Relaxed structures: PtPdNi2

In PtPdNi2, the spins of the Ni atoms were started parallel, alternating in sign from one plane of Ni to the next, or absent. Indices refer to the conventional cell of the ordered crystal (Cm). The atoms, the lattice and the sizes of the moments relaxed in each state.

PtPdNi2 (Cm), spins ferromagnetic, relaxed in LDA (SIESTA):
{"group": "Cm", "cell": {"a": 8.694, "b": 2.649, "c": 4.398, "beta": 102.93}, "sites": [["Ni", "2a", 0.2581, 0.5, 0.2438], ["Ni", "2a", 0.4905, 0, 0.5049], ["Pd", "2a", 0.244, 0, 0.7281], ["Pt", "2a", 0.0073, 0, 0.0231]]}

PtPdNi2 (Cm), spins alternating (100) planes, relaxed in PBEsol (Quantum ESPRESSO):
{"group": "Cm", "cell": {"a": 8.818, "b": 2.674, "c": 4.418, "beta": 103.89}, "sites": [["Ni", "2a", 0.2582, 0.5, 0.2418], ["Ni", "2a", 0.4905, 0, 0.5067], ["Pd", "2a", 0.2436, 0, 0.7271], ["Pt", "2a", 0.0078, 0, 0.0243]]}

PtPdNi2 (Cm), spins alternating (100) planes, relaxed in LDA (SIESTA):
{"group": "Cm", "cell": {"a": 8.717, "b": 2.652, "c": 4.372, "beta": 103.89}, "sites": [["Ni", "2a", 0.0098, 0.5, 0.494], ["Ni", "2a", 0.2412, 0, 0.757], ["Pd", "2a", 0.2567, 0.5, 0.2728], ["Pt", "2a", 0.4923, 0.5, 0.9763]]}

PtPdNi2 (Cm), no spin, relaxed in PBEsol (Quantum ESPRESSO):
{"group": "Cm", "cell": {"a": 8.83, "b": 2.675, "c": 4.411, "beta": 104.14}, "sites": [["Ni", "2a", 0.2587, 0.5, 0.2417], ["Ni", "2a", 0.4901, 0, 0.5068], ["Pd", "2a", 0.2433, 0, 0.7268], ["Pt", "2a", 0.008, 0, 0.0247]]}

PtPdNi2 (Cm), no spin, relaxed in LDA (SIESTA):
{"group": "Cm", "cell": {"a": 8.722, "b": 2.65, "c": 4.373, "beta": 103.9}, "sites": [["Ni", "2a", 0.2588, 0.5, 0.2428], ["Ni", "2a", 0.4902, 0, 0.5062], ["Pd", "2a", 0.2434, 0, 0.7272], ["Pt", "2a", 0.0077, 0, 0.0239]]}
